Relaxed structures: Ag2ZnSiS4

Biaxial strain was applied to Ag2ZnSiS4 in the (001) plane. Positive strain is tensile. Indices refer to the conventional cell of the ordered crystal (Pmn21). The atoms and the rest of the lattice relaxed, so that the only stress is the imposed one.

Ag2ZnSiS4 (Pmn21), relaxed in PBEsol+D3 (SIESTA):
{"group": "Pmn2_1", "cell": {"a": 7.19, "b": 6.847, "c": 6.347}, "sites": [["Ag", "4b", 0.2372, 0.8125, 0.9922], ["S", "2a", 0, 0.3469, 0.6837], ["S", "2a", 0, 0.6057, 0.1666], ["S", "4b", 0.2416, 0.1612, 0.1098], ["Si", "2a", 0, 0.3271, 0.0191], ["Zn", "2a", 0, 0.6477, 0.5317]]}

Ag2ZnSiS4 (Pmn21), -2% biaxial strain in the (001) plane, relaxed in r2SCAN (our DFT code):
{"group": "Pmn2_1", "cell": {"a": 7.176, "b": 6.903, "c": 6.548}, "sites": [["Ag", "4b", 0.2404, 0.8281, 0.9927], ["S", "2a", 0, 0.3466, 0.6939], ["S", "2a", 0, 0.6099, 0.1615], ["S", "4b", 0.2408, 0.1759, 0.1128], ["Si", "2a", 0, 0.3352, 0.0184], ["Zn", "2a", 0, 0.6369, 0.5204]]}

Ag2ZnSiS4 (Pmn21), -2% biaxial strain in the (001) plane, relaxed in PBEsol (our DFT code):
{"group": "Pmn2_1", "cell": {"a": 7.15, "b": 6.766, "c": 6.499}, "sites": [["Ag", "4b", 0.2421, 0.8262, 0.9914], ["S", "2a", 0, 0.3424, 0.6906], ["S", "2a", 0, 0.6171, 0.1607], ["S", "4b", 0.2418, 0.1729, 0.1163], ["Si", "2a", 0, 0.3351, 0.0187], ["Zn", "2a", 0, 0.6383, 0.5197]]}

Ag2ZnSiS4 (Pmn21), -2% biaxial strain in the (001) plane, relaxed in PBEsol+D3 (SIESTA):
{"group": "Pmn2_1", "cell": {"a": 7.046, "b": 6.711, "c": 6.47}, "sites": [["Ag", "4b", 0.2383, 0.8094, 0.9844], ["S", "2a", 0, 0.344, 0.6919], ["S", "2a", 0, 0.6078, 0.1705], ["S", "4b", 0.2439, 0.1585, 0.1125], ["Si", "2a", 0, 0.3271, 0.0204], ["Zn", "2a", 0, 0.6432, 0.5286]]}

Ag2ZnSiS4 (Pmn21), -1% biaxial strain in the (001) plane, relaxed in r2SCAN (our DFT code):
{"group": "Pmn2_1", "cell": {"a": 7.249, "b": 6.974, "c": 6.494}, "sites": [["Ag", "4b", 0.2397, 0.8307, 0.9969], ["S", "2a", 0, 0.3471, 0.69], ["S", "2a", 0, 0.6092, 0.1591], ["S", "4b", 0.2397, 0.178, 0.1119], ["Si", "2a", 0, 0.3356, 0.0176], ["Zn", "2a", 0, 0.6379, 0.5209]]}

Ag2ZnSiS4 (Pmn21), -1% biaxial strain in the (001) plane, relaxed in PBEsol (our DFT code):
{"group": "Pmn2_1", "cell": {"a": 7.223, "b": 6.835, "c": 6.445}, "sites": [["Ag", "4b", 0.2415, 0.828, 0.9953], ["S", "2a", 0, 0.3434, 0.6869], ["S", "2a", 0, 0.6161, 0.1585], ["S", "4b", 0.2407, 0.1744, 0.1153], ["Si", "2a", 0, 0.335, 0.0181], ["Zn", "2a", 0, 0.6398, 0.5206]]}

Ag2ZnSiS4 (Pmn21), -1% biaxial strain in the (001) plane, relaxed in PBEsol+D3 (SIESTA):
{"group": "Pmn2_1", "cell": {"a": 7.118, "b": 6.78, "c": 6.408}, "sites": [["Ag", "4b", 0.2378, 0.811, 0.9882], ["S", "2a", 0, 0.3454, 0.6877], ["S", "2a", 0, 0.6067, 0.1686], ["S", "4b", 0.2427, 0.1599, 0.1111], ["Si", "2a", 0, 0.3271, 0.0198], ["Zn", "2a", 0, 0.6454, 0.5303]]}

Ag2ZnSiS4 (Pmn21), +1% biaxial strain in the (001) plane, relaxed in r2SCAN (our DFT code):
{"group": "Pmn2_1", "cell": {"a": 7.396, "b": 7.115, "c": 6.394}, "sites": [["Ag", "4b", 0.2395, 0.8362, 0.0054], ["S", "2a", 0, 0.348, 0.6829], ["S", "2a", 0, 0.6089, 0.1537], ["S", "4b", 0.2377, 0.1826, 0.1103], ["Si", "2a", 0, 0.3369, 0.0162], ["Zn", "2a", 0, 0.6386, 0.5209]]}

Ag2ZnSiS4 (Pmn21), +1% biaxial strain in the (001) plane, relaxed in PBEsol (our DFT code):
{"group": "Pmn2_1", "cell": {"a": 7.369, "b": 6.973, "c": 6.345}, "sites": [["Ag", "4b", 0.2411, 0.8313, 0.003], ["S", "2a", 0, 0.3448, 0.6801], ["S", "2a", 0, 0.6148, 0.1537], ["S", "4b", 0.2388, 0.1774, 0.1132], ["Si", "2a", 0, 0.3353, 0.0172], ["Zn", "2a", 0, 0.6417, 0.5219]]}

Ag2ZnSiS4 (Pmn21), +1% biaxial strain in the (001) plane, relaxed in PBEsol+D3 (SIESTA):
{"group": "Pmn2_1", "cell": {"a": 7.262, "b": 6.916, "c": 6.29}, "sites": [["Ag", "4b", 0.2371, 0.8145, 0.9962], ["S", "2a", 0, 0.348, 0.6799], ["S", "2a", 0, 0.6054, 0.1643], ["S", "4b", 0.2407, 0.1629, 0.1086], ["Si", "2a", 0, 0.3275, 0.0186], ["Zn", "2a", 0, 0.6491, 0.5329]]}

Ag2ZnSiS4 (Pmn21), +2% biaxial strain in the (001) plane, relaxed in r2SCAN (our DFT code):
{"group": "Pmn2_1", "cell": {"a": 7.469, "b": 7.185, "c": 6.346}, "sites": [["Ag", "4b", 0.2396, 0.8387, 0.0095], ["S", "2a", 0, 0.3482, 0.6797], ["S", "2a", 0, 0.6089, 0.1509], ["S", "4b", 0.2368, 0.1849, 0.1096], ["Si", "2a", 0, 0.3375, 0.0157], ["Zn", "2a", 0, 0.6384, 0.5208]]}

Ag2ZnSiS4 (Pmn21), +2% biaxial strain in the (001) plane, relaxed in PBEsol (our DFT code):
{"group": "Pmn2_1", "cell": {"a": 7.442, "b": 7.042, "c": 6.298}, "sites": [["Ag", "4b", 0.2412, 0.8327, 0.0066], ["S", "2a", 0, 0.3452, 0.6771], ["S", "2a", 0, 0.6143, 0.1513], ["S", "4b", 0.2379, 0.1789, 0.1122], ["Si", "2a", 0, 0.3355, 0.017], ["Zn", "2a", 0, 0.642, 0.5222]]}

Ag2ZnSiS4 (Pmn21), +2% biaxial strain in the (001) plane, relaxed in PBEsol+D3 (SIESTA):
{"group": "Pmn2_1", "cell": {"a": 7.334, "b": 6.985, "c": 6.233}, "sites": [["Ag", "4b", 0.2366, 0.8156, 0.0001], ["S", "2a", 0, 0.3492, 0.6762], ["S", "2a", 0, 0.6047, 0.1621], ["S", "4b", 0.2397, 0.164, 0.1073], ["Si", "2a", 0, 0.3275, 0.0182], ["Zn", "2a", 0, 0.6507, 0.5341]]}

Ag2ZnSiS4 (Pmn21), +2% biaxial strain in the (001) plane, other dimensions held, relaxed in r2SCAN (our DFT code):
{"group": "Pmn2_1", "cell": {"a": 7.469, "b": 7.185, "c": 6.443}, "sites": [["Ag", "4b", 0.241, 0.8364, 0.006], ["S", "2a", 0, 0.3489, 0.6841], ["S", "2a", 0, 0.6088, 0.1528], ["S", "4b", 0.2367, 0.1846, 0.11], ["Si", "2a", 0, 0.338, 0.0163], ["Zn", "2a", 0, 0.6378, 0.5202]]}

Ag2ZnSiS4 (Pmn21), +2% biaxial strain in the (001) plane, other dimensions held, relaxed in PBEsol (our DFT code):
{"group": "Pmn2_1", "cell": {"a": 7.442, "b": 7.042, "c": 6.394}, "sites": [["Ag", "4b", 0.2425, 0.8319, 0.0037], ["S", "2a", 0, 0.3453, 0.681], ["S", "2a", 0, 0.6149, 0.1524], ["S", "4b", 0.2378, 0.1794, 0.1131], ["Si", "2a", 0, 0.3364, 0.0172], ["Zn", "2a", 0, 0.6407, 0.5209]]}

Ag2ZnSiS4 (Pmn21), +2% biaxial strain in the (001) plane, other dimensions held, relaxed in PBEsol+D3 (SIESTA):
{"group": "Pmn2_1", "cell": {"a": 7.334, "b": 6.985, "c": 6.346}, "sites": [["Ag", "4b", 0.2394, 0.8175, 0.9977], ["S", "2a", 0, 0.3483, 0.6807], ["S", "2a", 0, 0.6078, 0.1613], ["S", "4b", 0.2399, 0.1668, 0.1094], ["Si", "2a", 0, 0.3301, 0.0185], ["Zn", "2a", 0, 0.6475, 0.5304]]}
